Relaxed structures: In3GaN4

The Ga and In atoms of In3GaN4 were arranged in different patterns on the sites that they share. All patterns used one cell of 16 atoms with 8 of these sites, and the atoms and the lattice relaxed.

In3GaN4 (P1), Cm order with 42% unlike pairs, relaxed in r2SCAN (VASP):
16
Lattice="6.3478 -1.7271 0.0158 3.5242 1.7269 5.3091 0.0001 -6.908 0.0001" pbc="T T T"
In 2.953 -5.181 0.427
In 2.953 -1.727 0.427
In 5.937 -6.908 0.929
In 5.937 -3.454 0.929
N 4.822 -5.181 1.443
N 4.822 -1.727 1.443
N 1.459 -5.181 2.049
N 1.459 -1.727 2.049
Ga 7.879 -5.18 3.147
Ga 7.879 -1.726 3.147
In 4.414 -5.181 3.518
In 4.414 -1.727 3.518
N 3.267 -3.454 4.068
N 3.267 0 4.068
N 6.387 -5.181 4.441
N 6.387 -1.727 4.441

In3GaN4 (started in P1), Cm order with 42% unlike pairs, relaxed in PBEsol (VASP) (doubtful: it relaxed to a cell whose proportions differ from the given one's by over 8%):
{"group": "Cm", "cell": {"a": 12.67, "b": 3.442, "c": 5.98, "beta": 117.91}, "sites": [["Ga", "2a", 0.2483, 0.5, 0.4104], ["In", "2a", 0.0048, 0, 0.3378], ["In", "2a", 0.2497, 0, 0.9205], ["In", "2a", 0.4938, 0, 0.8276], ["N", "2a", 0.0602, 0, 0.73], ["N", "2a", 0.0726, 0.5, 0.2344], ["N", "2a", 0.2993, 0, 0.6141], ["N", "2a", 0.3113, 0.5, 0.1652]]}

In3GaN4 (Cm), Cm order with 46% unlike pairs, relaxed in r2SCAN (VASP):
{"group": "Cm", "cell": {"a": 11.195, "b": 6.916, "c": 8.191, "beta": 133.0}, "sites": [["Ga", "2a", 0.3315, 0.5, 0.1675], ["Ga", "2a", 0.4078, 0.5, 0.8378], ["In", "2a", 0.3213, 0, 0.1645], ["In", "2a", 0.4179, 0, 0.8381], ["In", "4b", 0.0792, 0.248, 0.6714], ["In", "4b", 0.1595, 0.2527, 0.3316], ["N", "2a", 0.121, 0, 0.1469], ["N", "2a", 0.1556, 0.5, 0.1682], ["N", "2a", 0.2277, 0, 0.8371], ["N", "2a", 0.2371, 0.5, 0.8538], ["N", "4b", 0.3877, 0.2679, 0.6778], ["N", "4b", 0.4622, 0.2628, 0.3251]]}

In3GaN4 (Cm), Cm order with 46% unlike pairs, relaxed in PBEsol (VASP) (doubtful: it relaxed to a cell whose proportions differ from the given one's by over 8%):
{"group": "Cm", "cell": {"a": 11.171, "b": 6.894, "c": 8.168, "beta": 133.02}, "sites": [["Ga", "2a", 0.0874, 0.5, 0.1623], ["Ga", "2a", 0.1638, 0.5, 0.8326], ["In", "2a", 0.0774, 0, 0.1619], ["In", "2a", 0.1737, 0, 0.8351], ["In", "4b", 0.3357, 0.2527, 0.6683], ["In", "4b", 0.4161, 0.2483, 0.3287], ["N", "2a", 0.2579, 0.5, 0.1461], ["N", "2a", 0.2675, 0, 0.163], ["N", "2a", 0.3393, 0.5, 0.8317], ["N", "2a", 0.3742, 0, 0.8532], ["N", "4b", 0.0328, 0.2628, 0.6749], ["N", "4b", 0.1073, 0.268, 0.3222]]}

In3GaN4 (Cc), relaxed in r2SCAN (VASP):
{"group": "Cc", "cell": {"a": 6.917, "b": 12.006, "c": 6.56, "beta": 121.64}, "sites": [["Ga", "4a", 0.1241, 0.4601, 0.4922], ["In", "4a", 0.1232, 0.0407, 0.9933], ["In", "4a", 0.3645, 0.2941, 0.9816], ["In", "4a", 0.3808, 0.2059, 0.5035], ["N", "4a", 0.1705, 0.3022, 0.5932], ["N", "4a", 0.1887, 0.2073, 0.1187], ["N", "4a", 0.4155, 0.4636, 0.1087], ["N", "4a", 0.4573, 0.0344, 0.6321]]}

In3GaN4 (Cc), relaxed in PBEsol (VASP) (doubtful: it relaxed to a cell whose proportions differ from the given one's by over 8%):
{"group": "Cc", "cell": {"a": 6.896, "b": 11.967, "c": 6.544, "beta": 121.6}, "sites": [["Ga", "4a", 0.1238, 0.4602, 0.492], ["In", "4a", 0.1231, 0.0406, 0.9928], ["In", "4a", 0.3648, 0.294, 0.9817], ["In", "4a", 0.3806, 0.2059, 0.5033], ["N", "4a", 0.1707, 0.3023, 0.5935], ["N", "4a", 0.1889, 0.2072, 0.119], ["N", "4a", 0.4153, 0.4636, 0.1085], ["N", "4a", 0.4574, 0.0344, 0.6324]]}
